Crystal record: Nb2Ir3 (I4/mmm)

Nb2Ir3 was built from V2Ru3 (I4/mmm) by replacing V by Nb, then replacing Ru by Ir.

How was it computed?
r2SCAN: meta-GGA DFT (VASP), gave the structure
PBEsol: plane-wave DFT (Quantum ESPRESSO), relaxed for itself
PET-OMat-S: machine-learned potential, relaxed for itself

Computing times, on virtual CPUs of a shared AMD EPYC server
Method | k-points | One run
r2SCAN (VASP) | 11×11×11 | not given
PBEsol (Quantum ESPRESSO) | 11×11×11 | 1.8 min on 8 CPUs
rMS-RPBEl (VASP) | 11×11×11 | not given
PET-OMat-S | n/a | under 1 s on 1 CPU
PBEsol+DMFT (w2dynamics) | 10×10×10 | not given
One run is the wall time to compute the 5-atom cell from scratch, at fixed geometry with those k-points, plus any analysis of its bands, orbitals and charges, which differs between methods. DMFT's k-points and times are for primitive cells, which can have fewer atoms, and one run covers its bands and all the iterations of its loop.

A machine-learned potential finds that this structure, once disturbed, distorts and gains at least 108 meV per atom. The density of states is a broadened average over interpolated bands, and can be 20% or more from the value at the Fermi level itself.

Where are the atoms?
The crystal is tetragonal (I4/mmm). Its primitive cell in extended XYZ format, in Å:
5
Lattice="0 -3.3406 0 -3.3406 0 0 1.6703 -1.6703 -7.2169" pbc="T T T"
Nb -1.67 -1.67 -1.593
Nb 0 -3.341 -5.624
Ir 0 0 0
Ir -1.67 -1.67 -4.416
Ir 0 -3.341 -2.801

What is known of its stability?
At 0 K, PET-OMat-S finds it unstable against strain.

What does the calculation predict?
Property | Method and value
Formation energy (eV/atom) | r2SCAN gives −0.420, PBEsol gives −0.319, PET-OMat-S gives −0.352
Volume per atom (Å³) | r2SCAN gives 16.11, PBEsol gives 15.76, PET-OMat-S gives 16.39
Density of states at E_F (states/eV per atom) | r2SCAN gives 0.82, PBEsol gives 0.89

It has no band gap in r2SCAN, and the states at the Fermi level are mainly Ir d and Nb d. Dynamical mean-field theory (PBEsol+DMFT in w2dynamics; U = 3 eV and J = 0.48 eV on Nb d) describes the paramagnet at 600 K. Such results depend on U and J. The paramagnet is a Fermi liquid. It has a mass enhancement of 1.0 and no large unscreened d moment.